Relaxed structures: Fe2Co2Pd

Films of Fe2Co2Pd were cut with (110) or (101) faces. Each has the bulk's composition, and bare surfaces. Indices refer to the conventional cell of the ordered crystal (I4/mmm). The in-plane lattice was held at the bulk's, and all atoms relaxed.

Fe2Co2Pd (I4/mmm), spin-polarized, relaxed in r2SCAN:
{"group": "I4/mmm", "cell": {"a": 2.842, "c": 15.087}, "sites": [["Co", "4e", 0, 0, 0.3883], ["Fe", "4e", 0, 0, 0.1991], ["Pd", "2a", 0, 0, 0]]}

The (110) surface of Fe2Co2Pd (I4/mmm), 7.9 Å film, spin-polarized, relaxed in PBEsol:
20
Lattice="3.9358 0 0 -1.9679 7.565 0 0 0 18.9011" pbc="T T F"
Pd 1.968 0 6.523
Fe 1.968 3.046 6.483
Fe 0 4.519 6.483
Co 0 1.732 6.61
Co 1.968 5.833 6.61
Co 1.968 1.737 8.432
Co 0 5.828 8.432
Pd 0 0 8.488
Fe 0 3.066 8.461
Fe 1.968 4.499 8.461
Pd 1.968 0 10.413
Fe 1.968 3.066 10.44
Fe 0 4.499 10.44
Co 0 1.737 10.469
Co 1.968 5.828 10.469
Co 1.968 1.732 12.291
Co 0 5.833 12.291
Pd 0 0 12.378
Fe 0 3.046 12.418
Fe 1.968 4.519 12.418

The (110) surface of Fe2Co2Pd (I4/mmm), 7.9 Å film, spin-polarized, relaxed in r2SCAN:
20
Lattice="4.0199 0 0 -2.0099 7.5436 0 0 0 18.9011" pbc="T T F"
Pd 2.01 0 6.424
Co 0 1.664 6.519
Fe 2.01 3.022 6.468
Fe 0 4.522 6.468
Co 2.01 5.88 6.519
Co 2.01 1.679 8.383
Co 0 5.865 8.383
Pd 0 0 8.461
Fe 0 3.007 8.455
Fe 2.01 4.537 8.455
Pd 2.01 0 10.44
Fe 2.01 3.007 10.446
Fe 0 4.537 10.446
Co 0 1.679 10.518
Co 2.01 5.865 10.518
Co 2.01 1.664 12.382
Fe 0 3.022 12.433
Fe 2.01 4.522 12.433
Co 0 5.88 12.382
Pd 0 0 12.477

The (101) surface of Fe2Co2Pd (I4/mmm), 10.9 Å film, spin-polarized, relaxed in PBEsol:
20
Lattice="2.7831 0 0 -1.3915 7.6919 0 0 0 23.3202" pbc="T T F"
Co 1.392 1.371 6.704
Fe 1.392 4.451 7.081
Pd 1.392 7.064 7.438
Fe 0 2.656 8.028
Co 0 5.273 8.739
Co 1.392 0.949 9.038
Fe 1.392 3.618 9.75
Pd 1.392 6.826 10.311
Fe 0 1.917 10.829
Co 0 4.773 11.238
Co 1.392 0.409 12.082
Fe 1.392 3.265 12.491
Pd 1.392 6.048 13.009
Fe 0 1.564 13.57
Co 0 4.233 14.282
Co 0 7.601 14.581
Fe 1.392 2.526 15.292
Pd 1.392 5.81 15.882
Fe 0 0.731 16.24
Co 0 3.811 16.616

The (101) surface of Fe2Co2Pd (I4/mmm), 10.9 Å film, spin-polarized, relaxed in r2SCAN:
20
Lattice="2.8425 0 0 -1.4212 7.6763 0 0 0 23.3202" pbc="T T F"
Co 1.421 1.582 6.593
Fe 1.421 4.226 6.97
Pd 1.421 7.181 7.34
Fe 0 2.593 8.127
Co 0 5.324 8.479
Co 1.421 0.908 9.063
Fe 1.421 3.799 9.777
Pd 1.421 6.687 10.219
Fe 0 1.952 10.795
Co 0 4.818 11.397
Co 1.421 0.353 11.923
Fe 1.421 3.219 12.525
Pd 1.421 6.161 13.101
Fe 0 1.373 13.543
Co 0 4.263 14.257
Co 0 7.524 14.841
Fe 1.421 2.578 15.193
Pd 1.421 5.667 15.98
Fe 0 0.946 16.35
Co 0 3.59 16.727
